Orthorhombic Ga4Al3N2As5 from first principles

This crystal was modelled from Ga4Al3P2As5 (Imm2; itself made from GaAs by substitution) by replacing P by N.

Structure relaxed by r2SCAN in the program VASP. Also run on that structure: the hybrid HSE06 (VASP). Relaxed separately: PBEsol (VASP).

Computing times, on virtual CPUs of a shared AMD EPYC server
Method | k-points | One run
r2SCAN (VASP) | 6×6×6 | 3 min on 8 CPUs
PBEsol (VASP) | 6×6×6 | 3.4 min on 4 CPUs
LAK (VASP) | 6×6×6 | 26 min on 2 CPUs
TASK (VASP) | 6×6×6 | 4.7 min on 2 CPUs
PBE0 (VASP) | 3×3×3 | 3.4 min on 16 CPUs
HSE06 (VASP) | 3×3×3 | 5.5 min on 16 CPUs
One run is the wall time to compute the 14-atom cell from scratch, at fixed geometry with those k-points, plus any analysis of its bands, orbitals and charges, which differs between methods.

The crystal is orthorhombic (Imm2). Its primitive cell in fractional coordinates:
a, b, c = 3.803, 3.767, 18.631 Å; α, β, γ = 95.8°, 84.14°, 90°
Al 0.447 0.553 0.106
Al 0.8671 0.1329 0.2658
Al 0.7058 0.2942 0.5883
N 0.6 0.9 0.8
N 0.4682 0.0318 0.0635
Ga 0.9946 0.0054 0.0109
Ga 0.2865 0.7135 0.4271
Ga 0.1258 0.8742 0.7485
Ga 0.5744 0.4256 0.8513
As 0.9071 0.5929 0.1858
As 0.3268 0.1732 0.3465
As 0.7463 0.7537 0.5074
As 0.1659 0.3341 0.6682
As 0.0347 0.4653 0.9307

Band gap (eV): r2SCAN gives 0.22, HSE06 gives 0.60, PBEsol gives 0.00
Formation energy (eV/atom): r2SCAN gives −0.392, PBEsol gives −0.265
Volume per atom (Å³): r2SCAN gives 18.87, PBEsol gives 18.83

The r2SCAN gap is so narrow that the bands may be crossed or inverted. PBE0 typically makes a semiconductor's gap 0.5 eV too wide. The hybrid PBE0 in the program VASP disagrees on the band gap, giving 1.22 eV.

At 0 K, the machine-learned potential PET-OMAD-S finds no imaginary vibration in a supercell of 56 atoms.